Relaxed structures: CoAuIn

Films of CoAuIn with (11-20) faces were cut to different thicknesses. Each has the bulk's composition, and bare surfaces. The in-plane lattice was held at the bulk's, and all atoms relaxed.

The (11-20) surface of CoAuIn (P3m1), 4.4 Å film, spin-polarized, relaxed in PBEsol:
12
Lattice="5.5631 0 0 0 7.6799 0 0 0 15.2169" pbc="T T F"
In 3.78 6.673 6.039
Au 1.03 5.921 6.24
In 1.611 1.383 6.288
Au 2.966 3.842 6.576
Co 4.523 1.558 6.989
Co 5.562 3.662 7.177
Co 5.562 7.502 8.04
Co 4.523 5.398 8.228
Au 2.966 0.002 8.641
In 1.611 5.223 8.929
Au 1.03 2.081 8.977
In 3.78 2.833 9.178

The (11-20) surface of CoAuIn (P3m1), 6.7 Å film, spin-polarized, relaxed in PBEsol:
18
Lattice="5.5631 0 0 0 7.6799 0 0 0 17.4338" pbc="T T F"
In 0.561 1.537 6.145
In 4.321 6.406 6.198
Au 1.532 6.576 6.398
Au 2.968 3.782 6.514
Co 3.354 1.215 6.614
Co 0.081 4.17 6.876
Au 1.674 2.064 8.717
In 4.503 2.455 8.717
In 1.821 4.967 8.717
Co 4.745 5.217 8.717
Co 0.21 7.33 8.717
Au 3.136 7.394 8.717
Co 0.081 4.17 10.557
Co 3.354 1.215 10.819
Au 2.968 3.782 10.92
Au 1.532 6.576 11.036
In 4.321 6.406 11.236
In 0.561 1.537 11.289

The (11-20) surface of CoAuIn (P3m1), 8.9 Å film, spin-polarized, relaxed in PBEsol:
24
Lattice="5.5631 0 0 0 7.6799 0 0 0 19.6507" pbc="T T F"
In 1.202 1.277 5.928
In 3.562 6.788 5.9
Au 0.867 6.002 6.142
Au 2.928 3.97 6.399
Co 4.168 1.607 6.875
Co 5.494 3.563 6.931
Co 4.543 5.425 7.944
Co 5.381 7.651 7.946
Au 1.832 2.332 8.412
Au 2.801 7.491 8.631
In 1.497 5.049 8.737
In 4.668 2.605 9.244
In 4.668 6.445 10.407
In 1.497 1.209 10.914
Au 2.801 3.651 11.02
Au 1.832 6.172 11.238
Co 4.543 1.585 11.706
Co 5.381 3.811 11.704
Co 5.494 7.403 12.719
Co 4.168 5.447 12.775
Au 2.928 0.13 13.252
Au 0.867 2.162 13.508
In 1.202 5.117 13.723
In 3.562 2.948 13.751
